Relaxed structures: RhCoAl2

In RhCoAl2, every Rh atom was replaced by Ni, Ir or Pt. Each began in the structure of RhCoAl2, and the atoms and the lattice relaxed within its symmetry.

NiCoAl2 (P4/mmm), spin-polarized, relaxed in PBE (VASP):
{"group": "P4/mmm", "cell": {"a": 2.892, "c": 5.689}, "sites": [["Al", "2g", 0, 0, 0.2455], ["Co", "1c", 0.5, 0.5, 0], ["Ni", "1d", 0.5, 0.5, 0.5]]}

PtCoAl2 (P4/mmm), spin-polarized, relaxed in PBE (VASP):
{"group": "P4/mmm", "cell": {"a": 2.999, "c": 5.885}, "sites": [["Al", "2g", 0, 0, 0.2286], ["Co", "1c", 0.5, 0.5, 0], ["Pt", "1d", 0.5, 0.5, 0.5]]}

NiCoAl2 (P4/mmm), held on the lattice of RhCoAl2, spin-polarized, relaxed in PBE (VASP):
{"group": "P4/mmm", "cell": {"a": 2.94, "c": 5.829}, "sites": [["Al", "2g", 0, 0, 0.2445], ["Co", "1c", 0.5, 0.5, 0], ["Ni", "1d", 0.5, 0.5, 0.5]]}
